Computed properties of Ga5AlN3Sb3 (Cm)

This crystal was built from Ga5AlN3P3 (Cm; itself made from GaP by substitution) by replacing P by Sb.

We optimised the atoms and lattice with plane-wave PBEsol in VASP, keeping the symmetry.

Computing times, on virtual CPUs of a shared Intel Xeon server
Method | k-points | One run
PBEsol (VASP) | 9×9×9 | 3.9 min on 16 CPUs
r2SCAN (VASP) | 9×9×9 | 6.5 min on 16 CPUs
One run is the wall time to compute the 12-atom cell from scratch, at fixed geometry with those k-points, plus any analysis of its bands, orbitals and charges, which differs between methods.

An atom moved by 1.6 Å as the cell relaxed, so its bonds may not be those that it was built with. The cell's proportions changed by 54% as it relaxed. The density of states is a broadened average over interpolated bands, and can be 20% or more from the value at the Fermi level itself.

Property | PBEsol
Formation energy (eV/atom) | −0.205
Volume per atom (Å³) | 17.60
Density of states within 0.4 eV of E_F (states/eV per atom) | 0.22

It has no band gap in PBEsol, and the states at the Fermi level are mainly Sb p and Ga p. The machine-learned potential PET-MAD-S 1.6 has no result, as it relaxes the crystal to another structure.

The crystal is monoclinic, Cm (No. 8), with a = 11.075 Å, b = 3.164 Å, c = 12.182 Å, β = 98.3°. Its sites are N 2a (0.5362, 0, 0.6870), 2a (0.8276, 0, 0.7979), 2a (0.1139, 0, 0.9036); Al 2a (0.9482, 0, 0.9219); Sb 2a (0.4315, 0, 0.1019), 2a (0.9622, 0, 0.3722), 2a (0.2566, 0, 0.5005); Ga 2a (0.1780, 0, 0.0699), 2a (0.6776, 0, 0.2662), 2a (0.0509, 0, 0.5949), 2a (0.3618, 0, 0.7098), 2a (0.6555, 0, 0.8241).